Relaxed structures: Mg3Zn5O8

One point defect at a time was put into Mg3Zn5O8: O vacancy (site 3 of 8); Zn vacancy (site 2 of 5); Zn vacancy (site 4 of 5). The perfect cell has 48 atoms. Its lattice was held, and the atoms relaxed.

Mg3Zn5O8 (R3m), relaxed in r2SCAN:
{"group": "R3m", "cell": {"a": 3.224, "c": 62.976}, "sites": [["Mg", "3a", 0, 0, 0.2498], ["Mg", "3a", 0, 0, 0.8747], ["Mg", "3a", 0, 0, 0.9997], ["O", "3a", 0, 0, 0.031], ["O", "3a", 0, 0, 0.1563], ["O", "3a", 0, 0, 0.2811], ["O", "3a", 0, 0, 0.4063], ["O", "3a", 0, 0, 0.5315], ["O", "3a", 0, 0, 0.6566], ["O", "3a", 0, 0, 0.7813], ["O", "3a", 0, 0, 0.9061], ["Zn", "3a", 0, 0, 0.125], ["Zn", "3a", 0, 0, 0.375], ["Zn", "3a", 0, 0, 0.5002], ["Zn", "3a", 0, 0, 0.6253], ["Zn", "3a", 0, 0, 0.75]]}

Mg3Zn5O8 (R3m), relaxed in PBEsol:
{"group": "R3m", "cell": {"a": 3.227, "c": 62.934}, "sites": [["Mg", "3a", 0, 0, 0.2499], ["Mg", "3a", 0, 0, 0.8745], ["Mg", "3a", 0, 0, 0.9998], ["O", "3a", 0, 0, 0.0312], ["O", "3a", 0, 0, 0.1563], ["O", "3a", 0, 0, 0.2813], ["O", "3a", 0, 0, 0.4064], ["O", "3a", 0, 0, 0.5313], ["O", "3a", 0, 0, 0.6566], ["O", "3a", 0, 0, 0.7813], ["O", "3a", 0, 0, 0.906], ["Zn", "3a", 0, 0, 0.125], ["Zn", "3a", 0, 0, 0.3751], ["Zn", "3a", 0, 0, 0.5], ["Zn", "3a", 0, 0, 0.6254], ["Zn", "3a", 0, 0, 0.75]]}

A neutral O vacancy (site 3 of 8) in Mg3Zn5O8 (R3m), 48-atom cell, relaxed in r2SCAN:
47
Lattice="-4.8367 2.7925 0 4.8367 2.7925 0 -1.6122 -0.9308 -20.9918" pbc="T T T"
Mg -3.225 1.862 -20.977
Mg 0 1.862 -20.977
Mg 3.224 1.862 -20.981
O -1.612 0.929 -20.361
O 1.613 0.931 -20.361
O -0.001 3.724 -20.361
Zn -1.612 0.925 -18.393
Zn 1.617 0.934 -18.393
Zn -0.005 3.726 -18.393
O 0.005 0.003 -17.715
O -1.612 2.786 -17.715
O 1.607 2.795 -17.715
Mg 0.005 0.003 -15.748
Mg -1.612 2.786 -15.748
Mg 1.607 2.795 -15.748
O -3.225 1.862 -15.084
O 0 1.862 -15.084
Mg -3.224 1.862 -13.101
Mg 0 1.862 -13.101
Mg 3.224 1.862 -13.074
O -1.612 0.933 -12.47
O 1.611 0.93 -12.47
O 0.002 3.723 -12.47
Zn -1.612 0.933 -10.494
Zn 1.61 0.93 -10.494
Zn 0.002 3.722 -10.494
O -0.001 -0.001 -9.838
O -1.612 2.794 -9.838
O 1.614 2.792 -9.838
Zn 0 0 -7.866
Zn -1.612 2.793 -7.866
Zn 1.613 2.792 -7.866
O -3.224 1.862 -7.217
O 0 1.862 -7.217
O 3.225 1.862 -7.216
Zn -3.225 1.862 -5.245
Zn 0 1.862 -5.245
Zn 3.225 1.862 -5.245
O -1.612 0.931 -4.596
O 1.612 0.931 -4.596
O 0 3.723 -4.596
Zn -1.613 0.931 -2.627
Zn 1.613 0.931 -2.627
Zn 0 3.723 -2.627
O 0 0 -1.959
O -1.612 2.793 -1.956
O 1.612 2.792 -1.956

A neutral O vacancy (site 3 of 8) in Mg3Zn5O8 (R3m), 48-atom cell, relaxed in PBEsol:
47
Lattice="-4.8399 2.7943 0 4.8399 2.7943 0 -1.6133 -0.9314 -20.9779" pbc="T T T"
Mg -3.227 1.863 -20.965
Mg 0 1.863 -20.965
Mg 3.226 1.863 -20.969
O -1.614 0.93 -20.347
O 1.614 0.932 -20.347
O -0.001 3.726 -20.347
Zn -1.614 0.925 -18.384
Zn 1.618 0.934 -18.384
Zn -0.006 3.729 -18.384
O 0.004 0.002 -17.711
O -1.614 2.789 -17.712
O 1.608 2.797 -17.712
Mg 0.006 0.003 -15.74
Mg -1.614 2.787 -15.741
Mg 1.606 2.798 -15.741
O -3.227 1.863 -15.071
O 0 1.863 -15.071
Mg -3.226 1.863 -13.083
Mg 0 1.863 -13.083
Mg 3.227 1.863 -13.049
O -1.613 0.933 -12.453
O 1.612 0.931 -12.453
O 0.002 3.725 -12.453
Zn -1.613 0.934 -10.48
Zn 1.611 0.93 -10.479
Zn 0.003 3.725 -10.48
O -0.001 -0.001 -9.828
O -1.613 2.796 -9.828
O 1.615 2.794 -9.828
Zn 0 0 -7.856
Zn -1.613 2.795 -7.856
Zn 1.614 2.794 -7.856
O -3.226 1.863 -7.213
O 0 1.863 -7.213
O 3.227 1.863 -7.212
Zn -3.227 1.863 -5.242
Zn 0 1.863 -5.242
Zn 3.227 1.863 -5.241
O -1.613 0.932 -4.598
O 1.614 0.932 -4.598
O 0 3.726 -4.598
Zn -1.614 0.932 -2.63
Zn 1.614 0.932 -2.63
Zn 0 3.725 -2.63
O 0 0 -1.968
O -1.613 2.794 -1.965
O 1.613 2.794 -1.965

A neutral Zn vacancy (site 2 of 5) in Mg3Zn5O8 (R3m), 48-atom cell, spin-polarized, relaxed in r2SCAN:
47
Lattice="-4.8367 2.7925 0 4.8367 2.7925 0 -1.6122 -0.9308 -20.9918" pbc="T T T"
Mg -3.225 1.862 -20.962
Mg 0.001 1.862 -20.962
Mg -1.612 4.653 -20.962
O -1.612 0.931 -20.359
O 1.612 0.931 -20.354
O 0 3.723 -20.354
Zn -1.612 0.931 -18.385
Zn 1.612 0.931 -18.378
Zn 0 3.723 -18.378
O -0.002 0.001 -17.714
O -1.612 2.79 -17.714
O 1.614 2.794 -17.714
Mg -0.009 0.005 -15.736
Mg -1.612 2.782 -15.736
Mg 1.621 2.798 -15.736
O -3.238 1.87 -15.101
O 0.014 1.869 -15.101
O -1.612 4.639 -15.101
Mg -3.235 1.868 -13.11
Mg 0.011 1.868 -13.11
Mg -1.612 4.642 -13.11
O -1.612 0.931 -12.715
O 1.612 0.931 -12.481
O 0 3.723 -12.481
Zn 1.612 0.931 -10.546
Zn 0 3.723 -10.546
O -4.627 2.671 -9.779
O 1.402 2.671 -9.779
O -1.612 3.035 -9.779
Zn -0.01 0.006 -7.885
Zn -1.612 2.781 -7.885
Zn 1.622 2.798 -7.885
O -3.216 1.857 -7.197
O -0.009 1.857 -7.198
O 3.224 1.871 -7.197
Zn -3.223 1.861 -5.231
Zn -0.001 1.861 -5.231
Zn 3.224 1.863 -5.231
O -1.612 0.931 -4.578
O 1.612 0.931 -4.583
O 0 3.723 -4.583
Zn -1.612 0.931 -2.607
Zn 1.612 0.931 -2.61
Zn 0 3.723 -2.61
O -4.836 2.792 -1.947
O -1.613 2.793 -1.947
O 1.612 2.792 -1.947

A neutral Zn vacancy (site 2 of 5) in Mg3Zn5O8 (R3m), 48-atom cell, spin-polarized, relaxed in PBEsol:
47
Lattice="-4.8399 2.7943 0 4.8399 2.7943 0 -1.6133 -0.9314 -20.9779" pbc="T T T"
Mg -3.227 1.864 -20.948
Mg 0.001 1.863 -20.948
Mg -1.613 4.656 -20.948
O -1.613 0.931 -20.347
O 1.613 0.932 -20.342
O 0 3.726 -20.342
Zn -1.613 0.932 -18.377
Zn 1.614 0.932 -18.369
Zn 0 3.726 -18.369
O -0.002 0.002 -17.714
O -1.613 2.792 -17.714
O 1.616 2.796 -17.714
Mg -0.01 0.006 -15.725
Mg -1.613 2.782 -15.725
Mg 1.624 2.801 -15.725
O -3.242 1.872 -15.095
O 0.016 1.872 -15.095
O -1.613 4.639 -15.095
Mg -3.232 1.866 -13.095
Mg 0.006 1.866 -13.095
Mg -1.613 4.651 -13.095
O -1.613 0.932 -12.705
O 1.614 0.932 -12.462
O 0 3.726 -12.462
Zn 1.613 0.931 -10.533
Zn 0 3.726 -10.533
O -4.618 2.666 -9.762
O 1.391 2.666 -9.762
O -1.613 3.051 -9.762
Zn -0.01 0.005 -7.88
Zn -1.614 2.783 -7.88
Zn 1.622 2.8 -7.88
O -3.216 1.856 -7.188
O -0.012 1.856 -7.188
O 3.226 1.875 -7.188
Zn -3.225 1.862 -5.227
Zn -0.002 1.862 -5.228
Zn 3.226 1.865 -5.227
O -1.614 0.931 -4.575
O 1.613 0.931 -4.581
O 0 3.725 -4.581
Zn -1.613 0.931 -2.607
Zn 1.613 0.931 -2.611
Zn 0 3.725 -2.611
O -4.839 2.793 -1.955
O -1.614 2.795 -1.955
O 1.613 2.794 -1.955

A neutral Zn vacancy (site 4 of 5) in Mg3Zn5O8 (R3m), 48-atom cell, spin-polarized, relaxed in r2SCAN:
47
Lattice="-4.8367 2.7925 0 4.8367 2.7925 0 -1.6122 -0.9308 -20.9918" pbc="T T T"
Mg -3.224 1.863 -20.967
Mg 0.001 1.861 -20.967
Mg 3.223 1.861 -20.967
O -1.612 0.931 -20.348
O 1.612 0.931 -20.342
O 0 3.723 -20.348
Zn -1.612 0.931 -18.38
Zn 1.612 0.931 -18.377
Zn 0 3.723 -18.38
O 0 0 -17.697
O -1.611 2.792 -17.697
O 1.612 2.794 -17.697
Mg 0 0 -15.728
Mg -1.612 2.792 -15.728
Mg 1.612 2.793 -15.728
O -3.224 1.862 -15.069
O 0 1.862 -15.069
O 3.224 1.862 -15.073
Mg -3.225 1.862 -13.093
Mg 0 1.862 -13.093
Mg 3.224 1.862 -13.099
O -1.612 0.929 -12.472
O 1.614 0.932 -12.472
O -0.002 3.724 -12.472
Zn -1.612 0.919 -10.501
Zn 1.622 0.937 -10.501
Zn -0.01 3.729 -10.501
O 0.012 0.007 -9.852
O -1.612 2.778 -9.852
O 1.6 2.8 -9.852
Zn -0.017 -0.01 -7.861
Zn -1.612 2.812 -7.86
Zn 1.629 2.783 -7.86
O 3.225 1.862 -7.396
O -3.224 1.862 -7.245
O 0 1.862 -7.245
Zn -3.224 1.862 -5.285
Zn 0 1.862 -5.285
O 1.408 0.813 -4.549
O -1.612 1.166 -4.549
O 0.204 3.606 -4.549
Zn -1.612 0.918 -2.649
Zn 1.624 0.937 -2.649
Zn -0.011 3.73 -2.649
O -0.008 -0.005 -1.946
O -1.612 2.802 -1.945
O 1.62 2.788 -1.945

A neutral Zn vacancy (site 4 of 5) in Mg3Zn5O8 (R3m), 48-atom cell, spin-polarized, relaxed in PBEsol:
47
Lattice="-4.8399 2.7943 0 4.8399 2.7943 0 -1.6133 -0.9314 -20.9779" pbc="T T T"
Mg -3.227 1.865 -20.958
Mg 0.002 1.862 -20.958
Mg 3.225 1.862 -20.958
O -1.613 0.931 -20.337
O 1.613 0.931 -20.33
O 0 3.726 -20.337
Zn -1.613 0.931 -18.375
Zn 1.614 0.932 -18.37
Zn 0 3.726 -18.375
O -0.001 0 -17.694
O -1.612 2.793 -17.694
O 1.613 2.795 -17.694
Mg 0 0 -15.719
Mg -1.613 2.793 -15.719
Mg 1.613 2.795 -15.719
O -3.227 1.863 -15.055
O 0 1.863 -15.055
O 3.226 1.863 -15.06
Mg -3.227 1.863 -13.074
Mg 0 1.863 -13.074
Mg 3.227 1.863 -13.081
O -1.613 0.929 -12.452
O 1.615 0.933 -12.452
O -0.002 3.727 -12.452
Zn -1.613 0.918 -10.485
Zn 1.625 0.938 -10.485
Zn -0.011 3.732 -10.485
O 0.013 0.008 -9.84
O -1.613 2.779 -9.84
O 1.6 2.802 -9.84
Zn -0.019 -0.011 -7.847
Zn -1.613 2.816 -7.847
Zn 1.632 2.784 -7.847
O 3.227 1.863 -7.389
O -3.226 1.863 -7.239
O 0 1.863 -7.239
Zn -3.227 1.863 -5.271
Zn 0 1.863 -5.271
O 1.414 0.816 -4.553
O -1.613 1.161 -4.553
O 0.199 3.611 -4.553
Zn -1.613 0.918 -2.659
Zn 1.625 0.938 -2.659
Zn -0.012 3.732 -2.659
O -0.009 -0.005 -1.957
O -1.613 2.805 -1.957
O 1.623 2.789 -1.957
